Crystal record: Sc4NiCu2Ga (R-3m)

The starting structure is a calculated one from the Alexandria database (agm004797416).

Method
We optimised the atoms and lattice with plane-wave r2SCAN in our DFT code, keeping the symmetry. We then ran the hybrid HSE06 (our DFT code) on the result. For comparison we relaxed it with PBEsol (our DFT code) and the machine-learned potential PET-OMat-S.

Computing times, on virtual CPUs of a shared Intel Xeon server
Method | k-points | One run
r2SCAN (our DFT code) | 9×9×9 | 2.3 min on 1 CPU
r2SCAN (VASP) | 9×9×9 | not given
PBEsol (our DFT code) | 9×9×9 | 94 s on 1 CPU
r2SCAN+rVV10 (our DFT code) | 9×9×9 | 83 s on 1 CPU
r2SCAN-L (VASP) | 9×9×9 | not given
HSE06 (our DFT code) | 9×9×9 | 70 s on 16 CPUs
PET-OMat-S | n/a | under 1 s on 1 CPU
One run is the wall time to compute the 8-atom cell from scratch, at fixed geometry with those k-points, plus any analysis of its bands, orbitals and charges, which differs between methods.

The properties listed below are for a state with no moment on Ni. HSE06 tends to make a metal's bands too wide and its moments too large, so a GGA is often nearer to measurement. The density of states is a broadened average over interpolated bands, and can be 20% or more from the value at the Fermi level itself.

Structure
data_Sc4NiCu2Ga
_symmetry_space_group_name_H-M 'R-3m'
_symmetry_Int_Tables_number 166
_cell_length_a 4.588
_cell_length_b 4.588
_cell_length_c 22.424
_cell_angle_alpha 90
_cell_angle_beta 90
_cell_angle_gamma 120
loop_
_atom_site_label
_atom_site_fract_x
_atom_site_fract_y
_atom_site_fract_z
Sc1 0 0 0.1199
Sc2 0 0 0.3708
Ni1 0 0 0
Cu1 0 0 0.2466
Ga1 0 0 0.5

Properties
Property | r2SCAN | HSE06 | PBEsol | PET-OMat-S
Formation energy (eV/atom) | −0.450 | n/a | −0.437 | −0.432
Volume per atom (Å³) | 17.03 | n/a | 16.60 | 17.27
Bulk modulus (GPa) | n/a | n/a | 100 | 89
Density of states at E_F (states/eV per atom) | 0.67 | 0.56 | 0.72 | n/a
Shear modulus (GPa) | n/a | n/a | 43 | 39
Debye temperature from elasticity (K) | n/a | n/a | 369 | 352
Highest phonon at Γ (cm⁻¹) | n/a | n/a | 248 | 240

It has no band gap in r2SCAN. It has none in HSE06 either.

Stability
At 0 K, PBEsol finds no imaginary vibration at the zone centre, though PET-OMat-S finds a vibration that is very soft or unstable.